Relaxed structures: MgLa2SiO6

In MgLa2SiO6, every O atom was replaced by S or Se. Each began in the structure of MgLa2SiO6, and the atoms and the lattice relaxed within its symmetry.

MgLa2SiO6 (R-3), relaxed in PBEsol (Quantum ESPRESSO):
{"group": "R-3", "cell": {"a": 5.388, "c": 13.078}, "sites": [["La", "6c", 0, 0, 0.2503], ["Mg", "3a", 0, 0, 0], ["O", "18f", 0.0218, 0.4692, 0.2455], ["Si", "3b", 0, 0, 0.5]]}

MgLa2SiO6 (R-3), relaxed in LDA (VASP):
{"group": "R-3", "cell": {"a": 5.337, "c": 12.969}, "sites": [["La", "6c", 0, 0, 0.2502], ["Mg", "3a", 0, 0, 0], ["O", "18f", 0.0205, 0.4723, 0.2457], ["Si", "3b", 0, 0, 0.5]]}

MgLa2SiO6 (R-3), relaxed in GAM (VASP):
{"group": "R-3", "cell": {"a": 5.47, "c": 13.305}, "sites": [["La", "6c", 0, 0, 0.2505], ["Mg", "3a", 0, 0, 0], ["O", "18f", 0.0238, 0.4661, 0.245], ["Si", "3b", 0, 0, 0.5]]}

MgLa2SiO6 (R-3), relaxed in PBEsol+D3 (SIESTA):
{"group": "R-3", "cell": {"a": 5.372, "c": 13.05}, "sites": [["La", "6c", 0, 0, 0.2502], ["Mg", "3a", 0, 0, 0], ["O", "18f", 0.0204, 0.4737, 0.2457], ["Si", "3b", 0, 0, 0.5]]}

MgLa2SiS6 (R-3), relaxed in PBEsol (Quantum ESPRESSO):
{"group": "R-3", "cell": {"a": 6.797, "c": 15.155}, "sites": [["La", "6c", 0, 0, 0.2534], ["Mg", "3a", 0, 0, 0], ["S", "18f", 0.0273, 0.4298, 0.2516], ["Si", "3b", 0, 0, 0.5]]}

MgLa2SiS6 (R-3), relaxed in GAM (VASP):
{"group": "R-3", "cell": {"a": 6.851, "c": 15.695}, "sites": [["La", "6c", 0, 0, 0.2575], ["Mg", "3a", 0, 0, 0], ["S", "18f", 0.0283, 0.4308, 0.2494], ["Si", "3b", 0, 0, 0.5]]}

MgLa2SiS6 (R-3), relaxed in HSE06 (VASP):
{"group": "R-3", "cell": {"a": 6.816, "c": 15.388}, "sites": [["La", "6c", 0, 0, 0.2564], ["Mg", "3a", 0, 0, 0], ["S", "18f", 0.0281, 0.4309, 0.2508], ["Si", "3b", 0, 0, 0.5]]}

MgLa2SiS6 (R-3), relaxed in PBEsol+D3 (SIESTA):
{"group": "R-3", "cell": {"a": 6.807, "c": 15.113}, "sites": [["La", "6c", 0, 0, 0.2504], ["Mg", "3a", 0, 0, 0], ["S", "18f", 0.026, 0.4287, 0.2516], ["Si", "3b", 0, 0, 0.5]]}

MgLa2SiSe6 (R-3), relaxed in PBEsol (Quantum ESPRESSO):
{"group": "R-3", "cell": {"a": 7.217, "c": 15.68}, "sites": [["La", "6c", 0, 0, 0.2524], ["Mg", "3a", 0, 0, 0], ["Se", "18f", 0.0279, 0.4235, 0.2539], ["Si", "3b", 0, 0, 0.5]]}

MgLa2SiSe6 (R-3), relaxed in LDA (VASP):
{"group": "R-3", "cell": {"a": 7.173, "c": 15.482}, "sites": [["La", "6c", 0, 0, 0.2497], ["Mg", "3a", 0, 0, 0], ["Se", "18f", 0.0266, 0.4228, 0.2541], ["Si", "3b", 0, 0, 0.5]]}

MgLa2SiSe6 (R-3), relaxed in GAM (VASP):
{"group": "R-3", "cell": {"a": 7.348, "c": 16.747}, "sites": [["La", "6c", 0, 0, 0.2695], ["Mg", "3a", 0, 0, 0], ["Se", "18f", 0.0298, 0.4238, 0.2511], ["Si", "3b", 0, 0, 0.5]]}

MgLa2SiSe6 (R-3), relaxed in HSE06 (VASP):
{"group": "R-3", "cell": {"a": 7.224, "c": 16.098}, "sites": [["La", "6c", 0, 0, 0.2598], ["Mg", "3a", 0, 0, 0], ["Se", "18f", 0.0286, 0.4252, 0.2527], ["Si", "3b", 0, 0, 0.5]]}

MgLa2SiSe6 (R-3), relaxed in PBEsol+D3 (SIESTA):
{"group": "R-3", "cell": {"a": 7.224, "c": 15.706}, "sites": [["La", "6c", 0, 0, 0.2492], ["Mg", "3a", 0, 0, 0], ["Se", "18f", 0.0256, 0.4213, 0.2534], ["Si", "3b", 0, 0, 0.5]]}
